Ti3LiAl2 (Cmmm)

Ti3LiAl2 was modelled from Ti3ZnAl2 (Cmmm) by replacing Zn by Li.

Method
We optimised the atoms and lattice with plane-wave r2SCAN, keeping the symmetry. For comparison we relaxed it with the hybrid HSE06.

Computing times, on virtual CPUs of a shared AMD EPYC server
Method | k-points | One run
r2SCAN | 10×10×9 | 47 s on 1 CPU
r2SCAN+SOC | 10×10×9 | 96 s on 1 CPU
HSE06 | 8×8×7 | 47 s on 4 CPUs
HSE12s | 8×8×7 | 38 s on 4 CPUs
One run is the wall time to compute the 6-atom cell from scratch, at fixed geometry with those k-points, plus any analysis of its bands, orbitals and charges, which differs between methods.

The plasma energy is the unscreened one, from the bands' slopes on the Fermi surface, which was sampled on a fine grid of its own, and not on the k-mesh. It is not the plasmon's energy, which is shifted by transitions between bands. Among metals that have been measured, Drude fits to optical data mostly come within 10% of such values for simple and noble metals. They are up to about 40% lower for transition metals and their compounds, and lower still for strongly correlated ones. The mean over directions is a root mean square. The resistivity is only the part that phonons cause in a perfect, ordered crystal, by the Boltzmann equation with harmonic phonons and no thermal expansion. In tests, half of 74 compounds measured 1.1 to 2 times r2SCAN's value, or 1.2 to 2.1 times PBEsol's, in part from their defects. A quarter measured more, carbides often several times as much, and a few about a third less than was computed. The mean over directions is the inverse of the mean conductivity, and is near a polycrystal's value. HSE06 tends to make a metal's bands too wide and its moments too large, so a GGA is often nearer to measurement.

Structure
Orthorhombic, Cmmm (No. 65), with a = 4.020 Å, b = 12.119 Å, c = 3.962 Å
Al 4j (0, 0.1665, 1/2)
Ti 2a (0, 0, 0), 4i (0, 0.3319, 0)
Li 2c (0, 1/2, 1/2)

Stability
At 0 K, r2SCAN finds no imaginary vibration in a supercell of 288 atoms, though HSE06 finds almost no stiffness against one strain.

Properties
Formation energy (eV/atom): r2SCAN gives −0.160, HSE06 gives −0.141
Volume per atom (Å³): r2SCAN gives 16.09, HSE06 gives 16.01
Resistivity from phonons at 300 K (mean over directions), in μΩ cm: r2SCAN gives 38.5
Drude plasma energy (mean over directions), in eV: r2SCAN gives 3.48

It has no band gap in r2SCAN, and the states at the Fermi level are mainly Ti d. It has none in HSE06 or HSE12s either.